Crystal record: HfZr4Ti2N7 (Cm)

The starting structure is that of ZrN (Fm-3m), with 2/7 of the Zr replaced by Ti and 1/7 of the Zr replaced by Hf in one ordered arrangement.

How was it computed?
The geometry is from r2SCAN (VASP, 520 eV cutoff) under symmetry constraints. Values from the machine-learned potential SevenNet-l3i5 follow a separate relaxation.

Computing times, on virtual CPUs of a shared Intel Xeon server
Method | k-points | One run
r2SCAN (VASP) | 10×10×4 | 3.4 min on 16 CPUs
rSCAN (VASP) | 10×10×4 | 5.6 min on 8 CPUs
SevenNet-l3i5 | n/a | 1.2 s on 1 CPU
One run is the wall time to compute the 14-atom cell from scratch, at fixed geometry with those k-points, plus any analysis of its bands, orbitals and charges, which differs between methods.

The density of states is a broadened average over interpolated bands, and can be 20% or more from the value at the Fermi level itself. The k-mesh alone can make changes of about 3% in the density of states, so its trend here is hardly resolved.

Where are the atoms?
The crystal is monoclinic (Cm). Its primitive cell in extended XYZ format, in Å:
14
Lattice="0 -3.1737 0 -6.9259 1.5868 0.0097 2.9263 0 -7.2142" pbc="T T T"
N -0.001 0 -0.005
N 1.025 -1.587 -5.22
N -0.734 0 -3.175
N -2.575 -1.587 -0.944
N -1.41 0 -6.161
N -3.211 -1.587 -4.132
N -5.097 0 -1.991
Ti 0.727 0 -6.654
Ti -1.047 -1.587 -4.657
Zr -2.885 0 -2.59
Zr -3.664 0 -5.651
Zr 1.431 0 -3.645
Zr -0.407 -1.587 -1.543
Hf -4.686 -1.587 -0.468

What is known of its stability?
At 0 K, SevenNet-l3i5 finds no imaginary vibration in a supercell of 56 atoms.

What does the calculation predict?
Property | r2SCAN | SevenNet-l3i5
Formation energy (eV/atom) | −1.952 | −1.706
Bulk modulus (GPa) | n/a | 244
Density of states within 0.4 eV of E_F (states/eV per atom) | 0.36 | n/a